Relaxed structures: Al2B3N5

In Al2B3N5 at 2 GPa, every Al atom was replaced by Sc or In. Each began in the structure of Al2B3N5, and the atoms and the lattice relaxed at 2 GPa within its symmetry.

Al2B3N5 (I-4m2), at 2 GPa, relaxed in r2SCAN+D3(BJ) (our DFT code):
{"group": "I-4m2", "cell": {"a": 2.729, "c": 19.993}, "sites": [["Al", "4e", 0, 0, 0.1905], ["B", "2a", 0, 0, 0], ["B", "4e", 0, 0, 0.4128], ["N", "2c", 0, 0.5, 0.25], ["N", "4f", 0, 0.5, 0.0434], ["N", "4f", 0, 0.5, 0.6304]]}

Al2B3N5 (I-4m2), at 2 GPa, relaxed in HSE06 (our DFT code):
{"group": "I-4m2", "cell": {"a": 2.726, "c": 20.007}, "sites": [["Al", "4e", 0, 0, 0.1903], ["B", "2a", 0, 0, 0], ["B", "4e", 0, 0, 0.4131], ["N", "2c", 0, 0.5, 0.25], ["N", "4f", 0, 0.5, 0.0433], ["N", "4f", 0, 0.5, 0.63]]}

Al2B3N5 (I-4m2), at 2 GPa, relaxed in LDA (CP2K):
{"group": "I-4m2", "cell": {"a": 2.711, "c": 19.881}, "sites": [["Al", "4e", 0, 0, 0.1906], ["B", "2a", 0, 0, 0], ["B", "4e", 0, 0, 0.4127], ["N", "2c", 0, 0.5, 0.25], ["N", "4f", 0, 0.5, 0.0434], ["N", "4f", 0, 0.5, 0.6304]]}

Sc2B3N5 (I-4m2), at 2 GPa, relaxed in r2SCAN (our DFT code):
{"group": "I-4m2", "cell": {"a": 2.817, "c": 21.754}, "sites": [["B", "2a", 0, 0, 0], ["B", "4e", 0, 0, 0.4208], ["N", "2c", 0, 0.5, 0.25], ["N", "4f", 0, 0.5, 0.0392], ["N", "4f", 0, 0.5, 0.6179], ["Sc", "4e", 0, 0, 0.1848]]}

Sc2B3N5 (I-4m2), at 2 GPa, relaxed in PBEsol (our DFT code):
{"group": "I-4m2", "cell": {"a": 2.803, "c": 21.71}, "sites": [["B", "2a", 0, 0, 0], ["B", "4e", 0, 0, 0.4207], ["N", "2c", 0, 0.5, 0.25], ["N", "4f", 0, 0.5, 0.0391], ["N", "4f", 0, 0.5, 0.6177], ["Sc", "4e", 0, 0, 0.1849]]}

Sc2B3N5 (I-4m2), at 2 GPa, relaxed in HSE06 (our DFT code):
{"group": "I-4m2", "cell": {"a": 2.814, "c": 21.636}, "sites": [["B", "2b", 0, 0, 0.5], ["B", "4e", 0, 0, 0.079], ["N", "2d", 0, 0.5, 0.75], ["N", "4f", 0, 0.5, 0.1179], ["N", "4f", 0, 0.5, 0.5392], ["Sc", "4e", 0, 0, 0.3153]]}

Sc2B3N5 (I-4m2), at 2 GPa, relaxed in LDA (CP2K):
{"group": "I-4m2", "cell": {"a": 2.781, "c": 21.617}, "sites": [["B", "2b", 0, 0, 0.5], ["B", "4e", 0, 0, 0.0794], ["N", "2d", 0, 0.5, 0.75], ["N", "4f", 0, 0.5, 0.1177], ["N", "4f", 0, 0.5, 0.5392], ["Sc", "4e", 0, 0, 0.3151]]}

In2B3N5 (I-4m2), at 2 GPa, relaxed in r2SCAN+D3(BJ) (our DFT code):
{"group": "I-4m2", "cell": {"a": 2.832, "c": 22.236}, "sites": [["B", "2b", 0, 0, 0.5], ["B", "4e", 0, 0, 0.0771], ["In", "4e", 0, 0, 0.3173], ["N", "2d", 0, 0.5, 0.75], ["N", "4f", 0, 0.5, 0.1132], ["N", "4f", 0, 0.5, 0.5382]]}

In2B3N5 (I-4m2), at 2 GPa, relaxed in HSE06 (our DFT code):
{"group": "I-4m2", "cell": {"a": 2.834, "c": 22.138}, "sites": [["B", "2a", 0, 0, 0], ["B", "4e", 0, 0, 0.4229], ["In", "4e", 0, 0, 0.1827], ["N", "2c", 0, 0.5, 0.25], ["N", "4f", 0, 0.5, 0.0382], ["N", "4f", 0, 0.5, 0.6135]]}

In2B3N5 (I-4m2), at 2 GPa, relaxed in LDA (CP2K):
{"group": "I-4m2", "cell": {"a": 2.818, "c": 22.188}, "sites": [["B", "2a", 0, 0, 0], ["B", "4e", 0, 0, 0.4231], ["In", "4e", 0, 0, 0.1825], ["N", "2c", 0, 0.5, 0.25], ["N", "4f", 0, 0.5, 0.038], ["N", "4f", 0, 0.5, 0.6126]]}
